Relaxed structures: Al4NP3

In Al4NP3, one P atom in 12 (site 3 of 3) was replaced by Si, As or Sb. All runs used one cell of 32 atoms, in which the atoms and the lattice relaxed.

Al4NP3 (R3m), relaxed in r2SCAN+rVV10:
{"group": "R3m", "cell": {"a": 3.681, "c": 36.339}, "sites": [["Al", "3a", 0, 0, 0.2403], ["Al", "3a", 0, 0, 0.5081], ["Al", "3a", 0, 0, 0.7527], ["Al", "3a", 0, 0, 0.9968], ["N", "3a", 0, 0, 0.1884], ["P", "3a", 0, 0, 0.4437], ["P", "3a", 0, 0, 0.6879], ["P", "3a", 0, 0, 0.9321]]}

Si substituting for P (site 3 of 3) in Al4NP3 (R3m), 1 in 12, spin-polarized, relaxed in r2SCAN:
{"group": "R3m", "cell": {"a": 7.358, "c": 36.747}, "sites": [["Al", "3a", 0, 0, 0.2401], ["Al", "3a", 0, 0, 0.5071], ["Al", "3a", 0, 0, 0.7527], ["Al", "3a", 0, 0, 0.9994], ["Al", "9b", 0, 0.5, 0.9971], ["Al", "9b", 0.0035, 0.5018, 0.2386], ["Al", "9b", 0.1673, 0.3346, 0.841], ["Al", "9b", 0.1673, 0.3347, 0.0862], ["N", "3a", 0, 0, 0.1886], ["N", "9b", 0.0058, 0.5029, 0.1874], ["P", "3a", 0, 0, 0.4437], ["P", "3a", 0, 0, 0.6881], ["P", "9b", 0.0001, 0.5001, 0.9324], ["P", "9b", 0.1667, 0.3335, 0.7771], ["P", "9b", 0.1682, 0.3363, 0.0222], ["Si", "3a", 0, 0, 0.9342]]}

Si substituting for P (site 3 of 3) in Al4NP3 (R3m), 1 in 12, spin-polarized, relaxed in PBEsol:
{"group": "R3m", "cell": {"a": 7.336, "c": 36.809}, "sites": [["Al", "3a", 0, 0, 0.2398], ["Al", "3a", 0, 0, 0.5073], ["Al", "3a", 0, 0, 0.7527], ["Al", "3a", 0, 0, 0.9997], ["Al", "9b", 0.0032, 0.5016, 0.2383], ["Al", "9b", 0.1668, 0.3335, 0.3303], ["Al", "9b", 0.1671, 0.3342, 0.8412], ["Al", "9b", 0.1674, 0.3348, 0.0863], ["N", "3a", 0, 0, 0.1883], ["N", "9b", 0.0053, 0.5026, 0.1871], ["P", "3a", 0, 0, 0.444], ["P", "3a", 0, 0, 0.6883], ["P", "9b", 0, 0.5, 0.9324], ["P", "9b", 0.1667, 0.3334, 0.7772], ["P", "9b", 0.1685, 0.3371, 0.0224], ["Si", "3a", 0, 0, 0.9346]]}

Si substituting for P (site 3 of 3) in Al4NP3 (R3m), 1 in 12, spin-polarized, relaxed in r2SCAN+rVV10:
{"group": "R3m", "cell": {"a": 7.343, "c": 36.71}, "sites": [["Al", "3a", 0, 0, 0.2401], ["Al", "3a", 0, 0, 0.5071], ["Al", "3a", 0, 0, 0.7526], ["Al", "3a", 0, 0, 0.9995], ["Al", "9b", 0.0033, 0.5016, 0.2386], ["Al", "9b", 0.1667, 0.3333, 0.3304], ["Al", "9b", 0.1672, 0.3345, 0.841], ["Al", "9b", 0.1674, 0.3347, 0.0862], ["N", "3a", 0, 0, 0.1885], ["N", "9b", 0.0056, 0.5028, 0.1873], ["P", "3a", 0, 0, 0.4438], ["P", "3a", 0, 0, 0.6882], ["P", "9b", 0.0001, 0.5, 0.9324], ["P", "9b", 0.1667, 0.3335, 0.7771], ["P", "9b", 0.1683, 0.3365, 0.0223], ["Si", "3a", 0, 0, 0.9343]]}

As substituting for P (site 3 of 3) in Al4NP3 (R3m), 1 in 12, relaxed in r2SCAN:
{"group": "R3m", "cell": {"a": 7.394, "c": 36.456}, "sites": [["Al", "3a", 0, 0, 0.2403], ["Al", "3a", 0, 0, 0.5076], ["Al", "3a", 0, 0, 0.7527], ["Al", "3a", 0, 0, 0.9988], ["Al", "9b", 0.0056, 0.5028, 0.2398], ["Al", "9b", 0.1669, 0.3338, 0.3302], ["Al", "9b", 0.167, 0.3339, 0.0862], ["Al", "9b", 0.1671, 0.3343, 0.8413], ["As", "3a", 0, 0, 0.9326], ["N", "3a", 0, 0, 0.1885], ["N", "9b", 0.0027, 0.5014, 0.1881], ["P", "3a", 0, 0, 0.4435], ["P", "3a", 0, 0, 0.6879], ["P", "9b", 0.0003, 0.5001, 0.932], ["P", "9b", 0.1667, 0.3334, 0.7769], ["P", "9b", 0.1677, 0.3355, 0.0215]]}

As substituting for P (site 3 of 3) in Al4NP3 (R3m), 1 in 12, relaxed in PBEsol:
{"group": "R3m", "cell": {"a": 7.379, "c": 36.461}, "sites": [["Al", "3a", 0, 0, 0.0011], ["Al", "3a", 0, 0, 0.2473], ["Al", "3a", 0, 0, 0.4922], ["Al", "3a", 0, 0, 0.7599], ["Al", "9b", 0.0006, 0.5003, 0.2471], ["Al", "9b", 0.0007, 0.5003, 0.4918], ["Al", "9b", 0.0007, 0.5003, 0.0033], ["Al", "9b", 0.1695, 0.339, 0.0937], ["As", "3a", 0, 0, 0.0673], ["N", "3a", 0, 0, 0.8118], ["N", "9b", 0.1679, 0.3358, 0.1455], ["P", "3a", 0, 0, 0.312], ["P", "3a", 0, 0, 0.5563], ["P", "9b", 0, 0.5, 0.5562], ["P", "9b", 0.0026, 0.5013, 0.3117], ["P", "9b", 0.1668, 0.3337, 0.4013]]}

As substituting for P (site 3 of 3) in Al4NP3 (R3m), 1 in 12, relaxed in r2SCAN+rVV10:
{"group": "R3m", "cell": {"a": 7.38, "c": 36.415}, "sites": [["Al", "3a", 0, 0, 0.2403], ["Al", "3a", 0, 0, 0.5076], ["Al", "3a", 0, 0, 0.7527], ["Al", "3a", 0, 0, 0.9988], ["Al", "9b", 0.0055, 0.5028, 0.2398], ["Al", "9b", 0.1669, 0.3339, 0.3301], ["Al", "9b", 0.167, 0.3339, 0.0862], ["Al", "9b", 0.1671, 0.3341, 0.8413], ["As", "3a", 0, 0, 0.9326], ["N", "3a", 0, 0, 0.1884], ["N", "9b", 0.0026, 0.5013, 0.1881], ["P", "3a", 0, 0, 0.4436], ["P", "3a", 0, 0, 0.6879], ["P", "9b", 0.0003, 0.5001, 0.932], ["P", "9b", 0.1667, 0.3334, 0.7769], ["P", "9b", 0.1678, 0.3355, 0.0216]]}

Sb substituting for P (site 3 of 3) in Al4NP3 (R3m), 1 in 12, relaxed in r2SCAN:
{"group": "R3m", "cell": {"a": 7.441, "c": 36.668}, "sites": [["Al", "3a", 0, 0, 0.0039], ["Al", "3a", 0, 0, 0.2402], ["Al", "3a", 0, 0, 0.5066], ["Al", "3a", 0, 0, 0.7529], ["Al", "9b", 0.0184, 0.5092, 0.2384], ["Al", "9b", 0.1675, 0.3351, 0.3301], ["Al", "9b", 0.1678, 0.3356, 0.0866], ["Al", "9b", 0.1685, 0.3369, 0.841], ["N", "3a", 0, 0, 0.1884], ["N", "9b", 0.0098, 0.5049, 0.1871], ["P", "3a", 0, 0, 0.4434], ["P", "3a", 0, 0, 0.6879], ["P", "9b", 0.0006, 0.5003, 0.9319], ["P", "9b", 0.1668, 0.3335, 0.7768], ["P", "9b", 0.1703, 0.3406, 0.0224], ["Sb", "3a", 0, 0, 0.9342]]}

Sb substituting for P (site 3 of 3) in Al4NP3 (R3m), 1 in 12, relaxed in PBEsol:
{"group": "R3m", "cell": {"a": 7.418, "c": 36.712}, "sites": [["Al", "3a", 0, 0, 0.0046], ["Al", "3a", 0, 0, 0.2398], ["Al", "3a", 0, 0, 0.5068], ["Al", "3a", 0, 0, 0.7528], ["Al", "9b", 0.018, 0.509, 0.238], ["Al", "9b", 0.1677, 0.3355, 0.3299], ["Al", "9b", 0.1678, 0.3355, 0.8412], ["Al", "9b", 0.1678, 0.3356, 0.0866], ["N", "3a", 0, 0, 0.1881], ["N", "9b", 0.0078, 0.5039, 0.1868], ["P", "3a", 0, 0, 0.4437], ["P", "3a", 0, 0, 0.688], ["P", "9b", 0.0009, 0.5004, 0.9318], ["P", "9b", 0.1667, 0.3334, 0.7769], ["P", "9b", 0.1711, 0.3421, 0.0225], ["Sb", "3a", 0, 0, 0.9349]]}

Sb substituting for P (site 3 of 3) in Al4NP3 (R3m), 1 in 12, relaxed in r2SCAN+rVV10:
{"group": "R3m", "cell": {"a": 7.425, "c": 36.623}, "sites": [["Al", "3a", 0, 0, 0.004], ["Al", "3a", 0, 0, 0.2402], ["Al", "3a", 0, 0, 0.5066], ["Al", "3a", 0, 0, 0.7528], ["Al", "9b", 0.018, 0.509, 0.2384], ["Al", "9b", 0.1676, 0.3351, 0.33], ["Al", "9b", 0.1678, 0.3356, 0.0866], ["Al", "9b", 0.1682, 0.3364, 0.8411], ["N", "3a", 0, 0, 0.1884], ["N", "9b", 0.0092, 0.5046, 0.187], ["P", "3a", 0, 0, 0.4434], ["P", "3a", 0, 0, 0.6879], ["P", "9b", 0.0006, 0.5003, 0.9318], ["P", "9b", 0.1667, 0.3335, 0.7768], ["P", "9b", 0.1705, 0.341, 0.0224], ["Sb", "3a", 0, 0, 0.9344]]}
